Relaxed structures: NaF

Films of NaF were cut with (001) or (110) faces. Each has the bulk's composition, and bare surfaces. The in-plane lattice was held at the bulk's, and all atoms relaxed.

NaF (Fm-3m), relaxed in r2SCAN (VASP):
{"group": "Fm-3m", "cell": {"a": 4.571}, "sites": [["F", "4b", 0, 0, 0.5], ["Na", "4a", 0, 0, 0]]}

NaF (Fm-3m), relaxed in RPBE (SIESTA):
{"group": "Fm-3m", "cell": {"a": 4.838}, "sites": [["F", "4b", 0, 0, 0.5], ["Na", "4a", 0, 0, 0]]}

The (001) surface of NaF (Fm-3m), 11.4 Å film, relaxed in r2SCAN (VASP):
10
Lattice="3.2324 0 0 0 3.2324 0 0 0 22.1398" pbc="T T F"
F 0 0 6.486
Na 1.616 1.616 6.499
Na 0 0 8.792
F 1.616 1.616 8.786
F 0 0 11.07
Na 1.616 1.616 11.07
Na 0 0 13.348
F 1.616 1.616 13.354
Na 1.616 1.616 15.641
F 0 0 15.654

The (001) surface of NaF (Fm-3m), 11.4 Å film, relaxed in RPBE (SIESTA):
10
Lattice="3.4211 0 0 0 3.4211 0 0 0 22.1398" pbc="T T F"
F 0 0 6.236
Na 1.711 1.711 6.267
Na 0 0 8.651
F 1.711 1.711 8.657
F 0 0 11.07
Na 1.711 1.711 11.07
Na 0 0 13.488
F 1.711 1.711 13.483
F 0 0 15.904
Na 1.711 1.711 15.872

The (110) surface of NaF (Fm-3m), 11.3 Å film, relaxed in r2SCAN (VASP):
14
Lattice="3.2324 0 0 0 4.5713 0 0 0 22.6943" pbc="T T F"
F 1.616 0 6.515
Na 1.616 2.286 6.55
Na 0 0 8.057
F 0 2.286 8.075
F 1.616 0 9.721
Na 1.616 2.286 9.729
Na 0 0 11.347
F 0 2.286 11.347
F 1.616 0 12.973
Na 1.616 2.286 12.966
Na 0 0 14.637
F 0 2.286 14.62
Na 1.616 2.286 16.144
F 1.616 0 16.179

The (110) surface of NaF (Fm-3m), 11.3 Å film, relaxed in RPBE (SIESTA):
14
Lattice="3.4211 0 0 0 4.8381 0 0 0 22.6943" pbc="T T F"
F 1.711 0 6.303
Na 1.711 2.419 6.359
Na 0 0 7.875
F 0 2.419 7.904
F 1.711 0 9.647
Na 1.711 2.419 9.657
Na 0 0 11.347
F 0 2.419 11.347
F 1.711 0 13.047
Na 1.711 2.419 13.037
Na 0 0 14.82
F 0 2.419 14.79
Na 1.711 2.419 16.335
F 1.711 0 16.392
